Relaxed structures: Mn2Fe2HfZrSi4

Shear strain was applied to Mn2Fe2HfZrSi4 between [010] and [001]. The strain is the decrease of the right angle between them, in hundredths of a radian. Indices refer to the conventional cell of the ordered crystal (C222). On the tetragonal axes of the simpler crystal in which Hf and Zr aren't told apart, [001] is of the type <110> and [010] is of the type <001>. Only the atoms relaxed in the strained cells.

Mn2Fe2HfZrSi4 (C222), spin-polarized, relaxed in r2SCAN:
{"group": "C222", "cell": {"a": 5.211, "b": 10.513, "c": 5.213}, "sites": [["Fe", "4k", 0.25, 0.25, 0.7507], ["Hf", "2a", 0, 0, 0], ["Mn", "4k", 0.25, 0.25, 0.2493], ["Si", "4g", 0, 0.3906, 0], ["Si", "4h", 0, 0.1096, 0.5], ["Zr", "2c", 0, 0.5, 0.5]]}

Mn2Fe2HfZrSi4 (C222), spin-polarized, relaxed in PBEsol:
{"group": "C222", "cell": {"a": 5.232, "b": 9.973, "c": 5.233}, "sites": [["Fe", "4k", 0.25, 0.25, 0.7505], ["Hf", "2a", 0, 0, 0], ["Mn", "4k", 0.25, 0.25, 0.249], ["Si", "4g", 0, 0.3836, 0], ["Si", "4h", 0, 0.1169, 0.5], ["Zr", "2c", 0, 0.5, 0.5]]}

Mn2Fe2HfZrSi4 (C222), spin-polarized, relaxed in HSE06:
{"group": "C222", "cell": {"a": 5.26, "b": 10.8, "c": 5.258}, "sites": [["Fe", "4k", 0.25, 0.25, 0.7503], ["Hf", "2a", 0, 0, 0], ["Mn", "4k", 0.25, 0.25, 0.2497], ["Si", "4g", 0, 0.3942, 0], ["Si", "4h", 0, 0.1059, 0.5], ["Zr", "2c", 0, 0.5, 0.5]]}

Mn2Fe2HfZrSi4 (C222), +1.8% shear strain between [010] and [001], spin-polarized, relaxed in r2SCAN:
{"group": "C2", "cell": {"a": 10.513, "b": 5.211, "c": 5.213, "beta": 91.03}, "sites": [["Fe", "4c", 0.2499, 0.2487, 0.2493], ["Hf", "2a", 0, 0.0001, 0], ["Mn", "4c", 0.2499, 0.7517, 0.2493], ["Si", "4c", 0.1094, 0.4997, 0.9994], ["Si", "4c", 0.1096, 0.9998, 0.4994], ["Zr", "2b", 0, 0.5001, 0.5]]}

Mn2Fe2HfZrSi4 (C222), +1.8% shear strain between [010] and [001], spin-polarized, relaxed in PBEsol:
{"group": "C2", "cell": {"a": 9.974, "b": 5.232, "c": 5.233, "beta": 91.03}, "sites": [["Fe", "4c", 0.2499, 0.2473, 0.2495], ["Hf", "2a", 0, 0, 0], ["Mn", "4c", 0.2499, 0.753, 0.249], ["Si", "4c", 0.1164, 0.4999, 0.0002], ["Si", "4c", 0.1169, 0.9998, 0.5003], ["Zr", "2b", 0, 0.4999, 0.5]]}

Mn2Fe2HfZrSi4 (C222), +1.8% shear strain between [010] and [001], spin-polarized, relaxed in HSE06:
{"group": "C2", "cell": {"a": 10.804, "b": 5.261, "c": 5.26, "beta": 91.03}, "sites": [["Fe", "4c", 0.25, 0.2488, 0.2497], ["Hf", "2a", 0, 0.0005, 0], ["Mn", "4c", 0.25, 0.7514, 0.2497], ["Si", "4c", 0.1058, 0.4996, 0.9994], ["Si", "4c", 0.1059, 0.9997, 0.4994], ["Zr", "2b", 0, 0.5005, 0.5]]}

Mn2Fe2HfZrSi4 (C222), +3.6% shear strain between [010] and [001], spin-polarized, relaxed in r2SCAN:
{"group": "C2", "cell": {"a": 10.514, "b": 5.211, "c": 5.214, "beta": 92.07}, "sites": [["Fe", "4c", 0.2499, 0.2473, 0.2493], ["Hf", "2a", 0, 0.0001, 0], ["Mn", "4c", 0.2499, 0.7535, 0.2493], ["Si", "4c", 0.1094, 0.4995, 0.9988], ["Si", "4c", 0.1096, 0.9995, 0.4988], ["Zr", "2b", 0, 0.5002, 0.5]]}

Mn2Fe2HfZrSi4 (C222), +3.6% shear strain between [010] and [001], spin-polarized, relaxed in PBEsol:
{"group": "C2", "cell": {"a": 9.975, "b": 5.232, "c": 5.234, "beta": 92.06}, "sites": [["Fe", "4c", 0.2498, 0.2448, 0.2495], ["Hf", "2a", 0, 0, 0], ["Mn", "4c", 0.2499, 0.7559, 0.249], ["Si", "4c", 0.1165, 0.4997, 0.0003], ["Si", "4c", 0.1169, 0.9997, 0.5004], ["Zr", "2b", 0, 0.4999, 0.5]]}

Mn2Fe2HfZrSi4 (C222), +3.6% shear strain between [010] and [001], spin-polarized, relaxed in HSE06:
{"group": "C2", "cell": {"a": 10.805, "b": 5.261, "c": 5.26, "beta": 92.07}, "sites": [["Fe", "4c", 0.2499, 0.2477, 0.2496], ["Hf", "2a", 0, 0.0009, 0], ["Mn", "4c", 0.2499, 0.7528, 0.2497], ["Si", "4c", 0.1058, 0.4993, 0.9988], ["Si", "4c", 0.1059, 0.9993, 0.4987], ["Zr", "2b", 0, 0.501, 0.5]]}

Mn2Fe2HfZrSi4 (C222), +5.4% shear strain between [010] and [001], spin-polarized, relaxed in r2SCAN:
{"group": "C2", "cell": {"a": 10.516, "b": 5.211, "c": 5.215, "beta": 93.1}, "sites": [["Fe", "4c", 0.2498, 0.246, 0.2493], ["Hf", "2a", 0, 0.0001, 0], ["Mn", "4c", 0.2498, 0.7553, 0.2493], ["Si", "4c", 0.1093, 0.4993, 0.9983], ["Si", "4c", 0.1096, 0.9993, 0.4983], ["Zr", "2b", 0, 0.5002, 0.5]]}

Mn2Fe2HfZrSi4 (C222), +5.4% shear strain between [010] and [001], spin-polarized, relaxed in PBEsol:
{"group": "C2", "cell": {"a": 9.977, "b": 5.232, "c": 5.235, "beta": 93.09}, "sites": [["Fe", "4c", 0.2498, 0.2423, 0.2495], ["Hf", "2a", 0, 0, 0], ["Mn", "4c", 0.2498, 0.7586, 0.2491], ["Si", "4c", 0.1165, 0.4996, 0.0003], ["Si", "4c", 0.1169, 0.9995, 0.5004], ["Zr", "2b", 0, 0.4998, 0.5]]}

Mn2Fe2HfZrSi4 (C222), +5.4% shear strain between [010] and [001], spin-polarized, relaxed in HSE06:
{"group": "C2", "cell": {"a": 10.807, "b": 5.261, "c": 5.262, "beta": 93.1}, "sites": [["Fe", "4c", 0.2499, 0.2466, 0.2497], ["Hf", "2a", 0, 0.0014, 0], ["Mn", "4c", 0.2499, 0.7541, 0.2497], ["Si", "4c", 0.1058, 0.4989, 0.9982], ["Si", "4c", 0.1059, 0.999, 0.498], ["Zr", "2b", 0, 0.5015, 0.5]]}
